Relaxed structures: FePtNi2

Films of FePtNi2 with (110) faces were cut to different thicknesses. Each has the bulk's composition, and bare surfaces. Indices refer to the conventional cell of the ordered crystal (Pmmm). On the tetragonal axes of the simpler crystal in which Fe and Pt aren't told apart, (110) is of the type {101}. The in-plane lattice was held at the bulk's, and all atoms relaxed.

FePtNi2 (Pmmm), spin-polarized, relaxed in LDA (VASP):
{"group": "Pmmm", "cell": {"a": 2.582, "b": 3.474, "c": 5.174}, "sites": [["Fe", "1a", 0, 0, 0], ["Ni", "2t", 0.5, 0.5, 0.2321], ["Pt", "1c", 0, 0, 0.5]]}

The (110) surface of FePtNi2 (Pmmm), 4.1 Å film, spin-polarized, relaxed in LDA (VASP):
8
Lattice="5.1743 0 0 0 4.3279 0 0 0 15.0721" pbc="T T F"
Pt 2.587 2.79 6.444
Ni 1.235 0.628 6.589
Ni 3.939 0.628 6.589
Fe 0 2.799 6.553
Fe 0 1.236 8.519
Ni 1.235 3.408 8.483
Ni 3.939 3.408 8.483
Pt 2.587 1.246 8.628

The (110) surface of FePtNi2 (Pmmm), 6.2 Å film, spin-polarized, relaxed in LDA (VASP):
12
Lattice="5.1743 0 0 0 4.3279 0 0 0 17.1442" pbc="T T F"
Pt 2.587 2.78 6.459
Ni 1.234 0.595 6.569
Ni 3.94 0.595 6.569
Fe 0 2.773 6.564
Fe 0 1.248 8.572
Pt 2.587 1.248 8.572
Ni 1.205 3.412 8.572
Ni 3.969 3.412 8.572
Ni 1.234 1.901 10.575
Ni 3.94 1.901 10.575
Fe 0 4.05 10.58
Pt 2.587 4.044 10.685

The (110) surface of FePtNi2 (Pmmm), 8.3 Å film, spin-polarized, relaxed in LDA (VASP):
16
Lattice="5.1743 0 0 0 4.3279 0 0 0 19.2163" pbc="T T F"
Pt 2.587 2.746 6.45
Ni 1.228 0.563 6.581
Ni 3.947 0.563 6.581
Fe 0 2.742 6.56
Fe 0 1.217 8.583
Pt 2.587 1.236 8.574
Ni 1.202 3.373 8.567
Ni 3.972 3.373 8.567
Ni 1.202 1.911 10.649
Ni 3.972 1.911 10.649
Pt 2.587 4.048 10.642
Fe 0 4.067 10.633
Ni 1.228 0.393 12.635
Ni 3.947 0.393 12.635
Fe 0 2.542 12.657
Pt 2.587 2.538 12.766
